Tetragonal Cs2KMoBr4Cl2 from first principles

Cs2KMoBr4Cl2 was derived from Cs2KMoF6 (Fm-3m) by replacing F by Br, then replacing 33.3% of the Br by Cl in an ordered pattern.

How was it computed?
VASP relaxed the cell in HSE06, with PBE PAW potentials (Cl, K_sv, Br, Mo_sv, Cs_sv), a 450 eV cutoff, Gaussian smearing of 0.02 eV, 25% exact exchange screened at 0.2 1/Å, and energies, forces and stresses corrected to twice the k-points along each axis by r2SCAN's change. A copy was also relaxed with r2SCAN (VASP).

Computing times, on virtual CPUs of a shared Intel Xeon server
Method | k-points | One run
HSE06 (VASP) | 2×2×2 | 6.3 min on 6 CPUs
r2SCAN (VASP) | 4×4×4 | 3.6 min on 4 CPUs
revTPSS (VASP) | 4×4×4 | 18 min on 2 CPUs
DD-r2SCANH (VASP) | 2×2×2 | 3.9 min on 8 CPUs
One run is the wall time to compute the 10-atom cell from scratch, at fixed geometry with those k-points, plus any analysis of its bands, orbitals and charges, which differs between methods. One run of DD-r2SCANH (VASP) leaves out the run for its permittivity. Semilocal runs correct the energies, forces and stresses of HSE06 (VASP) for a coarse k-mesh, and a single run's time leaves them out.

A machine-learned potential finds that this structure, once disturbed, distorts and gains at least 6 meV per atom. The formation energy's elemental references include the Br2 molecule. The HSE06 k-mesh is coarse, which can put its gap about 0.05 eV off. The spins were started parallel, and another order may lie lower.

What does the calculation predict?
Band gap (eV): HSE06 gives 3.39, r2SCAN gives 2.33
Formation energy (eV/atom): HSE06 gives −1.625, r2SCAN gives −1.752
Spin moment per atom (μB): HSE06 gives 0.30, r2SCAN gives 0.30
Volume per atom (Å³): HSE06 gives 36.17, r2SCAN gives 35.35

In HSE06 the valence edge is mainly Mo d; the conduction edge is mainly Mo d. The hybrid DD-r2SCANH in the program VASP disagrees on the band gap, giving 5.22 eV. Local-orbital LDA in the program SIESTA disagrees on the band gap, giving 0.73 eV. PBEsol+DMFT in the program w2dynamics has no result, as its self-consistent loop didn't settle.

What is known of its stability?
At 0 K, the machine-learned potential MACE-MPA-0+D3(BJ) finds a vibration that is very soft or unstable.

Where are the atoms?
{"space_group": "I4/mmm (No. 139)", "abc_angstrom": [8.142, 8.142, 10.912], "angles": [90, 90, 90], "sites": [["Br", "8h", 0.2739, 0.2739, 0], ["Cl", "4e", 0, 0, 0.2764], ["K", "2a", 0, 0, 0], ["Mo", "2b", 0, 0, 0.5], ["Cs", "4d", 0, 0.5, 0.25]]}